Crystal record: Hf2VTiO8 (C222)

This crystal was derived from Hf2ZrTiO8 (C222; itself made from TiO2 by substitution) by replacing Zr by V.

Method
We optimised the atoms and lattice with plane-wave PBEsol, keeping the symmetry. For comparison we relaxed it with the machine-learned potential MACE-MPA-0.

Computing times, on virtual CPUs of a shared Intel Xeon (Granite Rapids) server
Method | k-points | One run
PBEsol | 6×6×5 | 97 s on 4 CPUs
r2SCAN | 6×6×5 | 5.4 min on 2 CPUs
HSE06 | 3×3×3 | 7.9 min on 2 CPUs
MACE-MPA-0 | n/a | under 1 s on 1 CPU
One run is the wall time to compute the 12-atom cell from scratch, at fixed geometry with those k-points, plus any analysis of its bands, orbitals and charges, which differs between methods.

A machine-learned potential finds that this structure, once disturbed, distorts and gains at least 7 meV per atom. PBEsol often misses the gap of magnetic compounds like this one. Bulk Hf2VTiO8 was computed with parallel spins. At its relaxed geometry under PBEsol, the lower of two antiparallel starts ends about 35 meV per magnetic atom higher, and no other order was tried.

Structure
The crystal is orthorhombic (C222). Its primitive cell in fractional coordinates:
a, b, c = 5.699, 5.699, 5.465 Å; α, β, γ = 90°, 90°, 122.73°
O 0.7179 0.7875 0.7532
O 0.1936 0.8064 0
O 0.2821 0.2125 0.7532
O 0.8064 0.1936 0
O 0.2125 0.2821 0.2468
O 0.6951 0.3049 0.5
O 0.7875 0.7179 0.2468
O 0.3049 0.6951 0.5
Ti 0.5 0.5 0.5
V 0 0 0
Hf 0.5 0 0.7512
Hf 0 0.5 0.2488

Properties
Formation energy (eV/atom): PBEsol gives −3.083
Spin moment per atom (μB): PBEsol gives 0.08
Volume per atom (Å³): PBEsol gives 12.44, MACE-MPA-0 gives 12.93

It has no band gap in PBEsol, and the states at the Fermi level are mainly V d.

Stability
At 0 K, MACE-MPA-0 finds it unstable, with imaginary vibration at the zone centre (down to 164i cm⁻¹).